Crystal record: CrCu7 (Fm-3m)

The starting structure is a calculated one from the Alexandria database (agm005490453).

Method
r2SCAN: meta-GGA DFT (our DFT code), gave the structure
HSE06: hybrid DFT (our DFT code), relaxed for itself
PBEsol: plane-wave DFT (our DFT code), relaxed for itself
MACE-MPA-0: machine-learned potential, relaxed for itself

Computing times, on virtual CPUs of a shared AMD EPYC server
Method | k-points | One run
r2SCAN (our DFT code) | 9×9×9 | 58 s on 1 CPU
r2SCAN (GPAW) | 9×9×9 | not given
PBEsol (our DFT code) | 9×9×9 | 45 s on 1 CPU
MVS (VASP) | 9×9×9 | not given
r2SCAN+rVV10 (our DFT code) | 9×9×9 | 34 s on 1 CPU
HISS (our DFT code) | 7×7×7 | 37 s on 12 CPUs
HSE06 (our DFT code) | 7×7×7 | 36 s on 12 CPUs
MACE-MPA-0 | n/a | under 1 s on 1 CPU
PBEsol+DMFT (w2dynamics) | 14×14×14 | not given
One run is the wall time to compute the 8-atom cell from scratch, at fixed geometry with those k-points, plus any analysis of its bands, orbitals and charges, which differs between methods. DMFT's k-points and times are for primitive cells, which can have fewer atoms, and one run covers its bands and all the iterations of its loop.

HSE06 tends to make a metal's bands too wide and its moments too large, so a GGA is often nearer to measurement. The density of states is a broadened average over interpolated bands, and can be 20% or more from the value at the Fermi level itself. Bulk CrCu7 was computed with parallel spins. At its relaxed geometry under PBEsol, the lower of two antiparallel starts ends about 80 meV per magnetic atom higher, and no other order was tried.

Structure
{"space_group": "Fm-3m (No. 225)", "abc_angstrom": [7.26, 7.26, 7.26], "angles": [90, 90, 90], "sites": [["Cr", "4a", 0, 0, 0], ["Cu", "4b", 0, 0, 0.5], ["Cu", "24d", 0, 0.25, 0.25]]}

Properties
Property | r2SCAN | HSE06 | PBEsol | MACE-MPA-0
Formation energy (eV/atom) | 0.085 | 0.056 | 0.145 | 0.134
Spin moment per atom (μB) | 0.53 | 0.55 | 0.51 | n/a
Volume per atom (Å³) | 11.96 | 12.58 | 11.73 | 12.46
Bulk modulus (GPa) | n/a | 116 | 158 | 126
Density of states at E_F (states/eV per atom) | 0.33 | 0.25 | 0.40 | n/a
Shear modulus (GPa) | n/a | 49 | 52 | 44
Debye temperature from elasticity (K) | n/a | 349 | 358 | 332
Highest phonon at Γ (cm⁻¹) | n/a | 269 | 286 | 257

It has no band gap in r2SCAN. It has none in HISS or HSE06 either. Dynamical mean-field theory (PBEsol+DMFT in w2dynamics; U = 4.5 eV and J = 0.7 eV on Cr d) describes the paramagnet at 600 K. Such results depend on U and J. The paramagnet is a metal whose carriers scatter off the localised d electrons of Cr, so no mass enhancement is given. It has unscreened d moments of up to 4.1 μB.

Stability
At 0 K, PBEsol finds no imaginary vibration at the zone centre. In r2SCAN it is unstable against its elements.